Relaxed structures: Cs2InBiI6

In Cs2InBiI6, a fraction x of the Cs atoms was replaced by Rb. Every composition used one cell of 10 atoms with 2 of these sites, and the atoms and the lattice relaxed.

CsRbInBiI6 (R3), relaxed in r2SCAN (GPAW):
{"group": "R3", "cell": {"a": 8.872, "c": 21.637}, "sites": [["Bi", "3a", 0, 0, 0.2994], ["Cs", "3a", 0, 0, 0.5367], ["I", "9b", 0.0162, 0.5871, 0.0492], ["I", "9b", 0.1103, 0.3412, 0.8857], ["In", "3a", 0, 0, 0.7957], ["Rb", "3a", 0, 0, 0.0175]]}

CsRbInBiI6 (R3), relaxed in r2SCAN0 (our DFT code):
{"group": "R3", "cell": {"a": 8.852, "c": 21.685}, "sites": [["Bi", "3a", 0, 0, 0.7001], ["Cs", "3a", 0, 0, 0.4654], ["I", "9b", 0.0106, 0.4433, 0.4465], ["I", "9b", 0.0962, 0.744, 0.2845], ["In", "3a", 0, 0, 0.2039], ["Rb", "3a", 0, 0, 0.9837]]}

CsRbInBiI6 (R3), relaxed in HSE06 (VASP):
{"group": "R3", "cell": {"a": 8.864, "c": 22.154}, "sites": [["Bi", "3a", 0, 0, 0.3007], ["Cs", "3a", 0, 0, 0.5293], ["I", "9b", 0.0199, 0.5909, 0.0491], ["I", "9b", 0.1094, 0.3438, 0.8888], ["In", "3a", 0, 0, 0.7963], ["Rb", "3a", 0, 0, 0.0137]]}

CsRbInBiI6 (R3), relaxed in LDA (CP2K):
{"group": "R3", "cell": {"a": 8.648, "c": 20.694}, "sites": [["Bi", "3a", 0, 0, 0.2988], ["Cs", "3a", 0, 0, 0.5385], ["I", "9b", 0.0155, 0.5946, 0.0518], ["I", "9b", 0.1023, 0.3354, 0.8836], ["In", "3a", 0, 0, 0.7942], ["Rb", "3a", 0, 0, 0.0164]]}

Rb2InBiI6 (R3), relaxed in r2SCAN (GPAW):
{"group": "R3", "cell": {"a": 8.805, "c": 21.766}, "sites": [["Bi", "3a", 0, 0, 0.6992], ["I", "9b", 0.0099, 0.4215, 0.4451], ["I", "9b", 0.0893, 0.7352, 0.2813], ["In", "3a", 0, 0, 0.2023], ["Rb", "3a", 0, 0, 0.4796], ["Rb", "3a", 0, 0, 0.9859]]}

Rb2InBiI6 (R3), relaxed in r2SCAN0 (our DFT code):
{"group": "R3", "cell": {"a": 8.787, "c": 21.796}, "sites": [["Bi", "3a", 0, 0, 0.3012], ["I", "9b", 0.0235, 0.6009, 0.0517], ["I", "9b", 0.0883, 0.3461, 0.8891], ["In", "3a", 0, 0, 0.7979], ["Rb", "3a", 0, 0, 0.0129], ["Rb", "3a", 0, 0, 0.5195]]}

Rb2InBiI6 (R3), relaxed in LDA (CP2K):
{"group": "R3", "cell": {"a": 8.579, "c": 20.887}, "sites": [["Bi", "3a", 0, 0, 0.3001], ["I", "9b", 0.0193, 0.6025, 0.0545], ["I", "9b", 0.0831, 0.3367, 0.886], ["In", "3a", 0, 0, 0.7965], ["Rb", "3a", 0, 0, 0.0135], ["Rb", "3a", 0, 0, 0.5222]]}
